Relaxed structures: TiGeN2O

In TiGeN2O, one Ge atom in 6 was replaced by Al, Si or Ga. All runs used one cell of 30 atoms, in which the atoms and the lattice relaxed.

TiGeN2O (Cc), relaxed in r2SCAN:
{"group": "Cc", "cell": {"a": 9.784, "b": 5.996, "c": 5.242, "beta": 90.13}, "sites": [["Ge", "4a", 0.3222, 0.3542, 0.6242], ["N", "4a", 0.2226, 0.1274, 0.7689], ["N", "4a", 0.2823, 0.3813, 0.2849], ["O", "4a", 0.4967, 0.2969, 0.6747], ["Ti", "4a", 0.176, 0.1534, 0.1193]]}

Al substituting for Ge in TiGeN2O (Cc), 1 in 6, spin-polarized, relaxed in r2SCAN:
30
Lattice="-4.9182 -2.9993 5.2891 4.8776 -2.9983 5.2513 -0.0193 5.9797 5.26" pbc="T T T"
Ti 1.711 -0.915 3.249
Al -1.717 -0.912 3.302
O -0.015 -1.188 3.528
N -2.752 -2.251 4.085
N 2.761 -2.284 4.11
N -2.176 0.696 4.162
Ti -3.202 -2.079 5.9
Ge 3.126 -2.143 5.899
Ge -1.775 0.873 5.933
Ti 1.699 0.902 5.882
O -0.058 1.212 6.154
N -2.741 -3.757 6.691
N 2.726 -3.713 6.749
N 2.155 -0.783 6.672
N -2.72 2.244 6.711
N -2.163 -0.704 6.792
N 2.732 2.272 6.755
Ti 1.692 -0.941 8.521
Ge 3.122 2.106 8.535
Ge -1.778 -0.871 8.568
Ti -3.211 2.08 8.557
O -0.063 -1.213 8.831
N -2.74 -2.227 9.341
N 2.155 0.745 9.306
N -2.156 0.711 9.421
Ge -1.789 0.863 11.204
Ti 1.68 0.913 11.156
O -0.084 -4.795 11.446
O -0.077 1.197 11.469
O -0.09 -1.254 14.061

Al substituting for Ge in TiGeN2O (Cc), 1 in 6, spin-polarized, relaxed in PBEsol:
30
Lattice="-4.9155 -3.0023 5.2879 4.8859 -3.0015 5.2603 -0.014 5.9901 5.2663" pbc="T T T"
Al -1.725 -0.899 3.301
Ti 1.713 -0.906 3.253
O -0.008 -1.168 3.525
N -2.734 -2.263 4.091
N 2.751 -2.28 4.116
N -2.188 0.706 4.158
Ge 3.125 -2.152 5.912
Ti -3.197 -2.088 5.895
Ge -1.778 0.874 5.925
Ti 1.706 0.897 5.892
O -0.044 1.188 6.161
N -2.728 -3.755 6.698
N 2.176 -0.772 6.688
N -2.699 2.254 6.725
N 2.72 -3.721 6.757
N -2.172 -0.707 6.793
N 2.727 2.273 6.767
Ti 1.709 -0.938 8.536
Ge -1.771 -0.868 8.571
Ti -3.198 2.091 8.56
Ge 3.127 2.113 8.551
O -0.048 -1.199 8.828
N 2.175 0.744 9.329
N -2.726 -2.233 9.351
N -2.16 0.716 9.429
Ge -1.779 0.864 11.214
Ti 1.7 0.912 11.175
O -0.066 -4.818 11.438
O -0.057 1.183 11.477
O -0.068 -1.227 14.067

Al substituting for Ge in TiGeN2O (Cc), 1 in 6, spin-polarized, relaxed in HSE06:
30
Lattice="-4.907 -2.9761 5.288 4.8692 -2.9914 5.2437 -0.0327 5.9964 5.2822" pbc="T T T"
Ti 1.709 -0.9 3.24
O -0.017 -1.186 3.437
Al -1.717 -0.875 3.387
N -2.73 -2.254 4.104
N 2.739 -2.282 4.105
N -2.202 0.725 4.175
Ti -3.167 -2.065 5.902
Ge 3.144 -2.054 5.86
Ge -1.785 0.897 5.933
Ti 1.684 0.914 5.889
O -0.059 1.203 6.154
N -2.693 -3.725 6.703
N 2.142 -0.779 6.682
N -2.702 2.288 6.728
N 2.708 -3.655 6.77
N -2.177 -0.674 6.802
N 2.7 2.286 6.771
Ti 1.692 -0.931 8.541
Ge 3.103 2.13 8.547
Ge -1.783 -0.843 8.578
Ti -3.205 2.118 8.58
O -0.067 -1.167 8.826
N 2.153 0.763 9.333
N -2.738 -2.209 9.359
N -2.186 0.733 9.437
Ti 1.64 0.885 11.132
Ge -1.813 0.893 11.212
O -0.063 -4.807 11.439
O -0.077 1.202 11.453
O -0.093 -1.184 14.057

Si substituting for Ge in TiGeN2O (Cc), 1 in 6, relaxed in r2SCAN:
30
Lattice="-4.8736 -2.9734 5.215 4.8659 -2.9818 5.2029 -0.0115 5.968 5.2163" pbc="T T T"
Ti 1.659 -0.919 3.213
Si -1.721 -0.863 3.253
O -0.129 -1.157 3.465
N -2.634 -2.168 3.953
N 2.672 -2.289 4.107
N -2.116 0.625 4.064
Ti -3.153 -2.049 5.787
Ge -1.738 0.853 5.837
Ti 1.704 0.92 5.842
Ge 3.123 -2.119 5.874
O -0.047 1.246 6.121
N -2.728 -3.732 6.599
N 2.145 -0.76 6.626
N -2.737 2.201 6.593
N -2.106 -0.725 6.692
N 2.765 2.274 6.697
N 2.761 -3.679 6.777
Ti -3.141 2.098 8.441
Ge -1.738 -0.878 8.469
Ti 1.712 -0.947 8.461
Ge 3.13 2.116 8.476
O -0.041 -1.237 8.76
N -2.731 -2.229 9.218
N 2.188 0.739 9.238
N -2.115 0.717 9.297
Ge -1.732 0.889 11.073
Ti 1.722 0.937 11.07
O -0.04 -4.711 11.269
O -0.033 1.261 11.343
O -0.029 -1.138 13.987

Si substituting for Ge in TiGeN2O (Cc), 1 in 6, relaxed in PBEsol:
30
Lattice="-4.8723 -2.977 5.2097 4.8769 -2.9849 5.2095 -0.0048 5.9752 5.2173" pbc="T T T"
Ti 1.664 -0.913 3.217
Si -1.721 -0.863 3.251
O -0.119 -1.146 3.46
N -2.626 -2.176 3.956
N 2.67 -2.285 4.108
N -2.122 0.632 4.059
Ti -3.149 -2.059 5.783
Ge -1.737 0.852 5.836
Ti 1.713 0.915 5.846
Ge 3.129 -2.123 5.879
O -0.033 1.235 6.119
N -2.717 -3.731 6.602
N 2.162 -0.754 6.636
N -2.726 2.209 6.597
N -2.109 -0.733 6.688
N 2.767 2.271 6.698
N 2.763 -3.69 6.779
Ti -3.135 2.108 8.44
Ge -1.733 -0.876 8.468
Ti 1.724 -0.941 8.466
Ge 3.14 2.121 8.482
O -0.024 -1.225 8.758
N -2.716 -2.238 9.222
N 2.207 0.735 9.248
N -2.116 0.725 9.293
Ge -1.723 0.889 11.072
Ti 1.738 0.933 11.075
O -0.02 -4.731 11.266
O -0.012 1.249 11.34
O -0.007 -1.126 13.985

Si substituting for Ge in TiGeN2O (Cc), 1 in 6, relaxed in HSE06:
30
Lattice="-4.863 -2.9708 5.2173 4.8573 -2.9785 5.2074 -0.0098 5.9622 5.2198" pbc="T T T"
Ti 1.66 -0.914 3.22
Si -1.721 -0.861 3.256
O -0.123 -1.131 3.449
N -2.614 -2.174 3.968
N 2.649 -2.291 4.118
N -2.13 0.623 4.072
Ti -3.141 -2.051 5.793
Ge -1.739 0.851 5.842
Ti 1.707 0.914 5.849
Ge 3.113 -2.119 5.881
O -0.039 1.213 6.104
N -2.705 -3.719 6.618
N 2.163 -0.748 6.644
N -2.709 2.21 6.61
N -2.125 -0.718 6.704
N 2.737 2.277 6.71
N 2.737 -3.673 6.787
Ti -3.128 2.101 8.447
Ge -1.74 -0.874 8.475
Ti 1.716 -0.94 8.468
Ge 3.121 2.116 8.484
O -0.033 -1.205 8.739
N -2.706 -2.237 9.236
N -2.133 0.712 9.311
N 2.203 0.73 9.257
Ge -1.733 0.887 11.082
Ti 1.725 0.932 11.079
O -0.033 -4.737 11.254
O -0.026 1.23 11.325
O -0.021 -1.111 13.966

Ga substituting for Ge in TiGeN2O (Cc), 1 in 6, spin-polarized, relaxed in r2SCAN:
30
Lattice="-4.9245 -3.0083 5.298 4.8862 -3.0075 5.2624 -0.0184 5.9972 5.2695" pbc="T T T"
Ga -1.748 -0.905 3.309
Ti 1.735 -0.918 3.263
O 0.031 -1.233 3.569
N -2.807 -2.28 4.11
N 2.818 -2.279 4.106
N -2.179 0.753 4.182
Ti -3.205 -2.091 5.928
Ge 3.148 -2.136 5.897
Ti 1.707 0.904 5.889
Ge -1.769 0.882 5.953
O -0.049 1.202 6.177
N -2.734 -3.77 6.708
N 2.725 -3.725 6.715
N 2.17 -0.787 6.678
N -2.709 2.262 6.726
N -2.172 -0.696 6.805
N 2.727 2.282 6.766
Ti 1.693 -0.923 8.528
Ge 3.131 2.118 8.546
Ge -1.782 -0.867 8.583
Ti -3.227 2.075 8.573
O -0.063 -1.204 8.835
N 2.139 0.767 9.311
N -2.739 -2.226 9.359
N -2.163 0.713 9.439
Ge -1.799 0.863 11.221
Ti 1.669 0.903 11.16
O -0.077 -4.83 11.521
O -0.081 1.18 11.495
O -0.095 -1.303 14.054

Ga substituting for Ge in TiGeN2O (Cc), 1 in 6, spin-polarized, relaxed in PBEsol:
30
Lattice="-4.9215 -3.014 5.2978 4.892 -3.0099 5.2721 -0.0111 6.0094 5.2766" pbc="T T T"
Ga -1.757 -0.892 3.303
Ti 1.737 -0.907 3.267
O 0.036 -1.199 3.57
N -2.779 -2.293 4.116
N 2.798 -2.278 4.116
Ge 3.141 -2.151 5.914
Ti -3.2 -2.102 5.924
Ge -1.775 0.882 5.949
Ti 1.713 0.899 5.901
O -0.038 1.177 6.18
N -2.723 -3.771 6.716
N 2.719 -3.737 6.724
N 2.192 -0.774 6.695
N -2.69 2.268 6.743
N -2.18 -0.703 6.807
N 2.722 2.284 6.78
Ti 1.708 -0.917 8.543
Ge -1.776 -0.865 8.588
Ti -3.21 2.087 8.575
Ge 3.134 2.124 8.564
O -0.049 -1.191 8.831
N 2.16 0.764 9.336
N -2.722 -2.233 9.372
N -2.166 0.717 9.449
N 2.698 -2.253 9.452
Ge -1.786 0.862 11.234
Ti 1.695 0.905 11.184
O -0.061 -4.85 11.504
O -0.06 1.167 11.501
O -0.073 -1.269 14.068

Ga substituting for Ge in TiGeN2O (Cc), 1 in 6, spin-polarized, relaxed in HSE06:
30
Lattice="-4.9199 -3.0305 5.3131 4.8751 -3.017 5.2784 -0.0101 5.9823 5.2586" pbc="T T T"
Ga -1.724 -1 3.265
Ti 1.753 -0.93 3.275
O 0.053 -1.195 3.583
N 2.788 -2.302 4.132
N -2.801 -2.292 4.153
N -2.182 0.702 4.21
Ge 3.122 -2.175 5.924
Ti 1.721 0.903 5.882
Ti -3.214 -2.128 5.96
Ge -1.77 0.866 6.039
O -0.052 1.184 6.107
N -2.723 -3.789 6.745
N 2.683 -3.74 6.736
N 2.178 -0.771 6.691
N -2.185 -0.723 6.827
N -2.71 2.243 6.76
N 2.713 2.275 6.769
Ti 1.667 -0.89 8.497
Ge 3.129 2.096 8.545
Ge -1.796 -0.893 8.604
Ti -3.222 2.053 8.591
O -0.051 -1.203 8.802
N 2.157 0.724 9.313
N -2.698 -2.268 9.39
N -2.179 0.68 9.455
Ge -1.787 0.831 11.233
Ti 1.688 0.879 11.184
O -0.092 -4.873 11.537
O -0.068 1.128 11.455
O -0.093 -1.327 14.072
